Relaxed structures: Pu4SeS3

One point defect at a time was put into Pu4SeS3: S vacancy; Se vacancy; Pu vacancy (next to 6 S). The perfect cell has 32 atoms. In each cell the atoms and the lattice relaxed.

Pu4SeS3 (Pm-3m), spin-polarized, relaxed in r2SCAN:
{"group": "Pm-3m", "cell": {"a": 5.741}, "sites": [["Pu", "1b", 0.5, 0.5, 0.5], ["Pu", "3d", 0, 0, 0.5], ["S", "3c", 0, 0.5, 0.5], ["Se", "1a", 0, 0, 0]]}

A neutral S vacancy in Pu4SeS3 (Pm-3m), 32-atom cell, spin-polarized, relaxed in PBEsol:
{"group": "I4/mmm", "cell": {"a": 11.161, "c": 11.157}, "sites": [["Pu", "4d", 0, 0.5, 0.25], ["Pu", "4e", 0, 0, 0.2528], ["Pu", "8f", 0.25, 0.25, 0.25], ["Pu", "8i", 0, 0.2538, 0], ["Pu", "8j", 0, 0.2499, 0.5], ["S", "2b", 0, 0, 0.5], ["S", "4c", 0, 0.5, 0], ["S", "16n", 0, 0.2503, 0.2502], ["Se", "8h", 0.2499, 0.2499, 0.5]]}

A neutral Se vacancy in Pu4SeS3 (Pm-3m), 32-atom cell, spin-polarized, relaxed in PBEsol:
{"group": "Im-3m", "cell": {"a": 11.079}, "sites": [["Pu", "8c", 0.25, 0.25, 0.25], ["Pu", "12d", 0, 0.25, 0.5], ["Pu", "12e", 0, 0, 0.2345], ["S", "24h", 0, 0.2506, 0.2506], ["Se", "6b", 0, 0, 0.5]]}

A neutral Se vacancy in Pu4SeS3 (Pm-3m), 32-atom cell, spin-polarized, relaxed in r2SCAN:
{"group": "Im-3m", "cell": {"a": 11.417}, "sites": [["Pu", "8c", 0.25, 0.25, 0.25], ["Pu", "12d", 0, 0.25, 0.5], ["Pu", "12e", 0, 0, 0.2386], ["S", "24h", 0, 0.2508, 0.2508], ["Se", "6b", 0, 0, 0.5]]}

A neutral Pu vacancy (next to 6 S) in Pu4SeS3 (Pm-3m), 32-atom cell, spin-polarized, relaxed in PBEsol:
{"group": "Im-3m", "cell": {"a": 11.169}, "sites": [["Pu", "6b", 0, 0, 0.5], ["Pu", "24h", 0, 0.2483, 0.2483], ["S", "12d", 0, 0.25, 0.5], ["S", "12e", 0, 0, 0.2543], ["Se", "8c", 0.25, 0.25, 0.25]]}
